Relaxed structures: Sc6Se5

Films of Sc6Se5 were cut with (010) or (110) faces. Each has the bulk's composition, and bare surfaces. The in-plane lattice was held at the bulk's, and all atoms relaxed.

Sc6Se5 (C2/m), relaxed in r2SCAN (VASP):
{"group": "C2/m", "cell": {"a": 6.597, "b": 11.432, "c": 6.612, "beta": 109.67}, "sites": [["Sc", "4i", 0.2473, 0.5, 0.2479], ["Sc", "8j", 0.2454, 0.3345, 0.7445], ["Se", "2a", 0, 0, 0], ["Se", "4g", 0, 0.3302, 0], ["Se", "4h", 0, 0.1651, 0.5]]}

Sc6Se5 (C2/m), relaxed in PBEsol (VASP):
{"group": "C2/m", "cell": {"a": 6.528, "b": 11.292, "c": 6.542, "beta": 109.51}, "sites": [["Sc", "4i", 0.2483, 0, 0.755], ["Sc", "8j", 0.2495, 0.332, 0.7478], ["Se", "2a", 0, 0, 0], ["Se", "4g", 0, 0.3317, 0], ["Se", "4h", 0, 0.1654, 0.5]]}

The (010) surface of Sc6Se5 (C2/m), 11.3 Å film, relaxed in r2SCAN (VASP):
22
Lattice="6.6128 -0.0105 0 -2.2125 6.2131 0 0 0 22.4449" pbc="T T F"
Se 0 0 6.361
Se 2.2 3.101 6.36
Sc 4.219 1.283 6.934
Sc 0.182 4.92 6.934
Sc 1.128 1.53 8.261
Se -1.106 3.107 8.349
Sc 3.273 4.673 8.261
Sc 4.396 1.533 10.244
Sc 0.004 4.669 10.244
Se 0 0 10.274
Se 2.2 3.101 10.261
Se 3.306 -0.005 12.184
Sc 1.11 1.563 12.201
Se -1.106 3.107 12.171
Sc 3.29 4.64 12.201
Se 0 0 14.096
Sc 4.379 1.566 14.184
Sc 0.021 4.636 14.184
Sc 1.288 1.813 15.511
Sc 3.112 4.389 15.511
Se 3.306 -0.005 16.085
Se -1.106 3.107 16.084

The (010) surface of Sc6Se5 (C2/m), 11.3 Å film, relaxed in PBEsol (VASP):
22
Lattice="6.542 -0.001 0 -2.1799 6.1531 0 0 0 22.4449" pbc="T T F"
Se 0 0 6.41
Se 2.181 3.076 6.41
Sc 4.19 1.298 6.978
Sc 0.172 4.854 6.978
Sc 1.101 1.529 8.318
Sc 3.261 4.623 8.318
Se -1.09 3.077 8.383
Se 0 0 10.275
Sc 4.36 1.542 10.275
Se 2.181 3.076 10.273
Sc 0.002 4.61 10.275
Se 3.271 0 12.171
Sc 1.092 1.534 12.17
Se -1.09 3.077 12.17
Sc 3.27 4.618 12.17
Se 0 0 14.061
Sc 4.351 1.546 14.127
Sc 0.011 4.606 14.127
Sc 1.262 1.778 15.467
Sc 3.1 4.375 15.467
Se 3.271 0 16.035
Se -1.09 3.077 16.035

The (110) surface of Sc6Se5 (C2/m), 10.8 Å film, relaxed in r2SCAN (VASP):
22
Lattice="6.6128 -0.005 0 -1.1062 6.5049 0 0 0 22.9295" pbc="T T F"
Se 1.135 0.132 6.741
Sc 2.28 2.558 6.718
Sc 5.419 4.303 7.509
Se 4.503 1.761 7.644
Sc 2.217 5.871 8.183
Se 1.04 3.507 8.745
Sc 0.025 1.059 9.096
Se 4.372 5.2 9.701
Sc 3.276 2.748 10.018
Se 2.205 0.338 10.519
Sc 0.014 4.432 10.969
Sc 3.282 6.128 11.961
Se 2.198 3.717 12.41
Sc 1.126 1.307 12.911
Se 5.537 5.355 13.229
Sc 4.377 2.997 13.834
Se 3.362 0.548 14.184
Sc 1.079 4.689 14.747
Se -0.101 2.294 15.286
Sc 4.49 6.252 15.42
Sc 2.122 1.497 16.212
Se 3.268 3.924 16.189

The (110) surface of Sc6Se5 (C2/m), 10.8 Å film, relaxed in PBEsol (VASP):
22
Lattice="6.542 -0.0005 0 -1.09 6.4303 0 0 0 22.9295" pbc="T T F"
Se 1.101 0.059 6.773
Sc 2.142 2.43 6.776
Se 4.433 1.737 7.612
Sc 5.449 4.189 7.605
Sc 2.142 5.888 8.336
Se 1.072 3.468 8.826
Sc -0.005 1.05 9.088
Se 4.335 5.139 9.695
Sc 3.279 2.699 10.011
Se 2.133 0.359 10.578
Sc 0.001 4.397 11.006
Sc 3.267 6.045 11.924
Se 2.224 3.653 12.351
Sc 1.078 1.313 12.918
Se 5.474 5.303 13.234
Sc 4.363 2.962 13.842
Se 3.286 0.544 14.104
Sc 1.126 4.554 14.593
Se -0.076 2.275 15.318
Sc 4.361 6.253 15.325
Sc 2.216 1.582 16.154
Se 3.257 3.953 16.157
